Relaxed structures: Ga3Al2As5

Films of Ga3Al2As5 with (100) faces were cut to different thicknesses. Each has the bulk's composition, and bare surfaces. Indices refer to the conventional cell of the ordered crystal (Imm2). On the cubic axes of the simpler crystal in which Al and Ga aren't told apart, (100) is of the type {110}. The in-plane lattice was held at the bulk's, and all atoms relaxed.

Ga3Al2As5 (Imm2), relaxed in PBE (GPAW):
{"group": "Imm2", "cell": {"a": 4.075, "b": 20.351, "c": 5.747}, "sites": [["Al", "4d", 0, 0.4002, 0.9996], ["As", "2b", 0, 0.5, 0.248], ["As", "4d", 0, 0.1, 0.2525], ["As", "4d", 0, 0.3005, 0.2488], ["Ga", "2a", 0, 0, 0], ["Ga", "4d", 0, 0.2, 0.0001]]}

The (100) surface of Ga3Al2As5 (Imm2), 4.1 Å film, relaxed in PBE (GPAW):
20
Lattice="5.7464 0 0 0 20.3546 0 0 0 15.038" pbc="T T F"
As 1.649 2.04 6.24
As 1.649 18.314 6.24
As 1.666 6.12 6.258
As 1.667 10.177 6.284
As 1.666 14.234 6.258
Ga 2.643 0 7.233
Ga 2.657 4.071 7.238
Ga 2.657 16.284 7.238
Al 2.648 8.143 7.263
Al 2.648 12.211 7.263
Al 5.521 2.034 7.775
Ga 5.53 6.107 7.8
Ga 5.516 10.177 7.805
Ga 5.53 14.248 7.8
Al 5.521 18.321 7.775
As 4.54 0 8.754
As 4.539 4.057 8.78
As 4.522 8.137 8.798
As 4.522 12.218 8.798
As 4.539 16.297 8.78

The (100) surface of Ga3Al2As5 (Imm2), 6.1 Å film, relaxed in PBE (GPAW):
30
Lattice="5.7464 0 0 0 20.3546 0 0 0 17.0754" pbc="T T F"
As 1.411 2.042 6.279
As 1.412 6.124 6.258
As 1.412 10.177 6.265
As 1.412 14.23 6.258
As 1.411 18.313 6.279
Ga 2.654 0 6.905
Ga 2.66 4.086 6.888
Al 2.645 8.151 6.897
Al 2.645 12.203 6.897
Ga 2.66 16.268 6.888
As 4.551 0 8.537
Al 0.274 2.039 8.537
As 4.539 4.073 8.537
Ga 0.277 6.122 8.538
As 4.501 8.149 8.538
Ga 0.272 10.177 8.538
As 4.501 12.206 8.538
Ga 0.277 14.233 8.538
As 4.539 16.282 8.537
Al 0.274 18.315 8.537
Ga 2.654 0 10.169
Ga 2.66 4.086 10.187
Al 2.645 8.151 10.178
Al 2.645 12.203 10.178
Ga 2.66 16.269 10.187
As 1.411 2.041 10.795
As 1.412 6.124 10.818
As 1.412 10.177 10.811
As 1.412 14.231 10.818
As 1.411 18.313 10.795

The (100) surface of Ga3Al2As5 (Imm2), 8.1 Å film, relaxed in PBE (GPAW):
40
Lattice="5.7464 0 0 0 20.3546 0 0 0 19.1127" pbc="T T F"
As 1.412 2.043 6.24
As 1.413 6.128 6.248
As 1.413 14.227 6.248
As 1.412 18.311 6.24
As 1.411 10.177 6.268
Ga 2.591 0 6.986
Ga 2.597 4.085 6.985
Al 2.58 8.152 7.02
Al 2.58 12.203 7.02
Ga 2.597 16.27 6.985
Al 0.167 2.035 8.393
Ga 0.159 6.112 8.42
Ga 0.158 10.177 8.437
Ga 0.159 14.243 8.42
Al 0.167 18.319 8.393
As 4.476 0 8.574
As 4.467 4.061 8.589
As 4.437 8.143 8.616
As 4.437 12.211 8.616
As 4.467 16.294 8.589
As 1.564 2.034 10.496
As 1.594 6.117 10.523
As 1.602 10.177 10.539
As 1.594 14.238 10.523
As 1.564 18.321 10.496
Ga 3.031 0 10.676
Ga 3.032 4.066 10.693
Al 3.04 8.142 10.719
Al 3.04 12.213 10.719
Ga 3.032 16.289 10.693
Al 5.453 2.026 12.093
Ga 5.47 6.093 12.128
Ga 5.464 10.177 12.127
Ga 5.47 14.262 12.128
Al 5.453 18.329 12.093
As 4.284 0 12.845
As 4.286 4.05 12.864
As 4.285 8.134 12.873
As 4.285 12.221 12.873
As 4.286 16.305 12.864
